Relaxed structures: Ga4B2As5Sb

The amount of Sn in Ga4B2As5Sb was varied, by putting it in place of one As atom (site 4 of 5) in cells of 36 and 12 atoms. In each cell the atoms and the lattice relaxed.

Ga4B2As5Sb (P3m1), relaxed in SCAN+rVV10 (VASP):
{"group": "P3m1", "cell": {"a": 3.852, "c": 19.07}, "sites": [["As", "1a", 0, 0, 0.3684], ["As", "1a", 0, 0, 0.88], ["As", "1b", "1/3", "2/3", 0.02], ["As", "1c", "2/3", "1/3", 0.1943], ["As", "1c", "2/3", "1/3", 0.739], ["B", "1a", 0, 0, 0.9881], ["B", "1c", "2/3", "1/3", 0.8472], ["Ga", "1a", 0, 0, 0.4949], ["Ga", "1b", "1/3", "2/3", 0.1478], ["Ga", "1b", "1/3", "2/3", 0.6929], ["Ga", "1c", "2/3", "1/3", 0.3216], ["Sb", "1b", "1/3", "2/3", 0.5558]]}

Sn substituting for As (site 4 of 5) in Ga4B2As5Sb (P3m1), 6.67% Sn, relaxed in r2SCAN (VASP):
{"group": "P31m", "cell": {"a": 6.707, "c": 19.326}, "sites": [["As", "1a", 0, 0, 0.7392], ["As", "2b", "1/3", "2/3", 0.1948], ["As", "2b", "1/3", "2/3", 0.7389], ["As", "3c", 0, 0.3323, 0.8788], ["As", "3c", 0, 0.3363, 0.3713], ["As", "3c", 0, 0.6625, 0.018], ["B", "1a", 0, 0, 0.8464], ["B", "2b", "1/3", "2/3", 0.8463], ["B", "3c", 0, 0.335, 0.9854], ["Ga", "1a", 0, 0, 0.3284], ["Ga", "2b", "1/3", "2/3", 0.3223], ["Ga", "3c", 0, 0.3374, 0.4958], ["Ga", "3c", 0, 0.6554, 0.1447], ["Ga", "3c", 0, 0.6671, 0.6935], ["Sb", "3c", 0, 0.6694, 0.5574], ["Sn", "1a", 0, 0, 0.1971]]}

Sn substituting for As (site 4 of 5) in Ga4B2As5Sb (P3m1), 6.67% Sn, relaxed in PBEsol (GPAW):
{"group": "P31m", "cell": {"a": 6.688, "c": 19.392}, "sites": [["As", "1a", 0, 0, 0.7406], ["As", "2b", "1/3", "2/3", 0.1944], ["As", "2b", "1/3", "2/3", 0.7403], ["As", "3c", 0, 0.3323, 0.8786], ["As", "3c", 0, 0.3364, 0.3718], ["As", "3c", 0, 0.6631, 0.0161], ["B", "1a", 0, 0, 0.8471], ["B", "2b", "1/3", "2/3", 0.8471], ["B", "3c", 0, 0.3343, 0.9849], ["Ga", "1a", 0, 0, 0.3276], ["Ga", "2b", "1/3", "2/3", 0.3219], ["Ga", "3c", 0, 0.3381, 0.4965], ["Ga", "3c", 0, 0.6571, 0.1431], ["Ga", "3c", 0, 0.6671, 0.6938], ["Sb", "3c", 0, 0.6701, 0.5586], ["Sn", "1a", 0, 0, 0.1969]]}

Sn substituting for As (site 4 of 5) in Ga4B2As5Sb (P3m1), 6.67% Sn, relaxed in SCAN+rVV10 (VASP):
{"group": "P31m", "cell": {"a": 6.664, "c": 19.283}, "sites": [["As", "1a", 0, 0, 0.7397], ["As", "2b", "1/3", "2/3", 0.1946], ["As", "2b", "1/3", "2/3", 0.7394], ["As", "3c", 0, 0.3324, 0.8788], ["As", "3c", 0, 0.3361, 0.3714], ["As", "3c", 0, 0.6631, 0.0175], ["B", "1a", 0, 0, 0.8466], ["B", "2b", "1/3", "2/3", 0.8466], ["B", "3c", 0, 0.3345, 0.9853], ["Ga", "1a", 0, 0, 0.3281], ["Ga", "2b", "1/3", "2/3", 0.3222], ["Ga", "3c", 0, 0.3381, 0.4957], ["Ga", "3c", 0, 0.6566, 0.144], ["Ga", "3c", 0, 0.6671, 0.6936], ["Sb", "3c", 0, 0.67, 0.5579], ["Sn", "1a", 0, 0, 0.1972]]}

Sn substituting for As (site 4 of 5) in Ga4B2As5Sb (P3m1), 20% Sn, relaxed in r2SCAN (VASP):
12
Lattice="3.8646 0 0 -1.9323 -3.3468 0 0 0 -19.8297" pbc="T T T"
B 0 0 -19.404
As 0 0 -17.342
B 1.932 -1.116 -16.711
As 1.932 -1.116 -14.639
Ga 0 -2.231 -13.752
Sb 0 -2.231 -11.129
Ga 0 0 -9.958
As 0 0 -7.546
Ga 1.932 -1.116 -6.635
Sn 1.932 -1.116 -3.998
Ga 0 -2.231 -2.626
As 0 -2.231 -0.197

Sn substituting for As (site 4 of 5) in Ga4B2As5Sb (P3m1), 20% Sn, relaxed in PBEsol (GPAW):
12
Lattice="3.8352 0 0 -1.9176 -3.3214 0 0 0 -19.9733" pbc="T T T"
B 0 0 -19.538
As 0 0 -17.475
B 1.918 -1.107 -16.858
As 1.918 -1.107 -14.787
Ga 0 -2.214 -13.865
Sb 0 -2.214 -11.251
Ga 0 0 -10.017
As 0 0 -7.593
Ga 1.918 -1.107 -6.641
Sn 1.918 -1.107 -4.022
Ga 0 -2.214 -2.619
As 0 -2.214 -0.168

Sn substituting for As (site 4 of 5) in Ga4B2As5Sb (P3m1), 20% Sn, relaxed in SCAN+rVV10 (VASP):
12
Lattice="3.8411 0 0 -1.9205 -3.3265 0 0 0 -19.7651" pbc="T T T"
B 0 0 -19.361
As 0 0 -17.298
B 1.921 -1.109 -16.67
As 1.921 -1.109 -14.604
Ga 0 -2.218 -13.714
Sb 0 -2.218 -11.091
Ga 0 0 -9.889
As 0 0 -7.494
Ga 1.921 -1.109 -6.583
Sn 1.921 -1.109 -3.975
Ga 0 -2.218 -2.641
As 0 -2.218 -0.213
